Relaxed structures: InGaO3

One point defect at a time was put into InGaO3: In vacancy; In-on-Ga antisite. The perfect cell has 40 atoms. Its lattice was held, and the atoms relaxed.

A neutral In vacancy in InGaO3 (R3c), 40-atom cell, spin-polarized, relaxed in PBEsol (VASP):
{"group": "R3", "cell": {"a": 10.535, "c": 13.811}, "sites": [["Ga", "3a", 0, 0, 0.1645], ["Ga", "3a", 0, 0, 0.6454], ["Ga", "9b", 0.167, 0.3351, 0.4782], ["Ga", "9b", 0.1685, 0.342, 0.9785], ["In", "3a", 0, 0, 0.8653], ["In", "9b", 0.1672, 0.8311, 0.6972], ["In", "9b", 0.1683, 0.3374, 0.1984], ["O", "9b", 0.0271, 0.3539, 0.0782], ["O", "9b", 0.0283, 0.8553, 0.0813], ["O", "9b", 0.0283, 0.6745, 0.5807], ["O", "9b", 0.0314, 0.1766, 0.5791], ["O", "9b", 0.1312, 0.6797, 0.08], ["O", "9b", 0.147, 0.4722, 0.5804], ["O", "9b", 0.1555, 0.1387, 0.7465], ["O", "9b", 0.1626, 0.0169, 0.2418]]}

A neutral In-on-Ga antisite in InGaO3 (R3c), 40-atom cell, relaxed in PBEsol (VASP):
{"group": "R3", "cell": {"a": 10.535, "c": 13.811}, "sites": [["Ga", "3a", 0, 0, 0.6462], ["Ga", "9b", 0.0006, 0.5014, 0.6454], ["Ga", "9b", 0.1669, 0.8328, 0.4783], ["In", "3a", 0, 0, 0.1439], ["In", "3a", 0, 0, 0.3659], ["In", "3a", 0, 0, 0.8634], ["In", "9b", 0.0041, 0.5017, 0.3621], ["In", "9b", 0.1691, 0.8308, 0.1972], ["O", "9b", 0.0254, 0.3498, 0.0825], ["O", "9b", 0.0272, 0.6756, 0.5781], ["O", "9b", 0.0293, 0.1748, 0.58], ["O", "9b", 0.0297, 0.8398, 0.0768], ["O", "9b", 0.1485, 0.6734, 0.0804], ["O", "9b", 0.1495, 0.473, 0.5813], ["O", "9b", 0.1573, 0.1369, 0.7462], ["O", "9b", 0.1617, 0.0152, 0.2516]]}
